TlFeTiO4 (Pnma)

The starting structure is that of NaFeTiO4 (Pnma), with Na replaced by Tl.

VASP relaxed the atoms and the lattice in PBE+U, with PBE PAW potentials (O, Ti_pv, Fe_pv, Tl_d), a 520 eV cutoff, Gaussian smearing of 0.05 eV, U = 5.3 eV on Fe d and 3×8×2 k-points along the computed cell's own vectors. r2SCAN was run once at that geometry, with no U, from the same starting spins. The spins are collinear and spin–orbit coupling is left out, so no moment has an orbital part. An atom's moment is the part within a sphere round it, so the atoms' moments needn't add up to the cell's. In a test, such moments on V to Ni lay typically 0.2 to 0.4 μB from measured ordered moments. In a test, a search of spin orders like the one below ended with antiparallel spins for three in four known antiferromagnets, and with parallel ones for seven in eight ferromagnets.

Computing times, on virtual CPUs of a shared server
Method | k-points | Work | Runs | Total CPU time
PBE+U (VASP) | 3×8×2 | 1 cell of 28 atoms, relaxed | 18 | 15 h
r2SCAN (VASP) | 3×8×2 | 1 cell of 28 atoms, fixed geometry | 1 | 1.7 h
A total includes any relaxation, mostly from another method's geometry, and further runs for band edges, spin states, other properties or references, whose cells and meshes can differ.

The PBE+U formation energy is against the pure elements, each relaxed by the same method but with no U on Fe. It includes the fitted corrections of Wang et al. (2021) that the Materials Project uses: −0.687 eV for each O and −2.256 eV for each Fe. In a test on known compounds, such values lay typically 0.05 eV per atom from measured enthalpies, and over 0.18 in one case of ten. It doesn't show whether the crystal is stable against other compounds.

The crystal is orthorhombic (Pnma). Its 28-atom cell in fractional coordinates:
a, b, c = 9.689, 2.982, 12.798 Å; α, β, γ = 90°, 90°, 90°
O 0.5868 0.75 0.3148
O 0.4068 0.75 0.8796
O 0.6118 0.25 0.5261
O 0.0932 0.25 0.3796
O 0.319 0.25 0.2868
O 0.681 0.75 0.7132
O 0.0868 0.75 0.1852
O 0.9132 0.25 0.8148
O 0.8882 0.75 0.0261
O 0.4132 0.25 0.6852
O 0.1118 0.25 0.9739
O 0.5932 0.25 0.1204
O 0.3882 0.75 0.4739
O 0.819 0.25 0.2132
O 0.9068 0.75 0.6204
O 0.181 0.75 0.7868
Ti 0.1814 0.75 0.3096
Ti 0.3186 0.25 0.8096
Ti 0.8186 0.25 0.6904
Ti 0.6814 0.75 0.1904
Fe 0.5235 0.75 0.6053
Fe 0.9765 0.25 0.1053
Fe 0.0235 0.75 0.8947
Fe 0.4765 0.25 0.3947
Tl 0.8387 0.75 0.4205
Tl 0.6613 0.25 0.9205
Tl 0.1613 0.25 0.5795
Tl 0.3387 0.75 0.0795

Spin moments in μB, in the same order of atoms:
PBE+U: −0.09 0.00 0.15 0.00 −0.06 0.06 0.09 −0.09 0.15 0.09 −0.15 0.00 −0.15 0.06 0.00 −0.06 0.03 0.03 −0.03 −0.03 4.28 4.28 −4.28 −4.28 0.01 0.01 −0.01 −0.01
r2SCAN: −0.12 0.00 0.20 0.00 −0.09 0.09 0.12 −0.12 0.20 0.12 −0.20 0.00 −0.20 0.09 0.00 −0.09 0.04 0.04 −0.04 −0.04 4.10 4.10 −4.10 −4.10 0.01 0.01 −0.01 −0.01

Property | Method and value
Net spin moment of the 28-atom cell | PBE+U gives 0.00 μB, r2SCAN gives 0.00 μB
Formation energy | PBE+U gives −2.238 eV/atom
Volume | PBE+U gives 13.21 Å³ per atom

In PBE+U the state given has antiparallel spins that cancel, and a gap at the computed k-points. Its spins started with sizes of 5 μB on Fe. The crystal was first relaxed from a start with parallel spins, and two other patterns of signs were then tried at that geometry. The lower lay 10 meV per atom of Fe below the first state, so it was relaxed in its turn and is the one given. The first had parallel spins, with a net moment of 20.00 μB for this cell. An order that wasn't tried may lie lower. The relaxation kept the symmetry of the atoms and their starting spins. Any distortions of under 0.02 Å were then averaged out.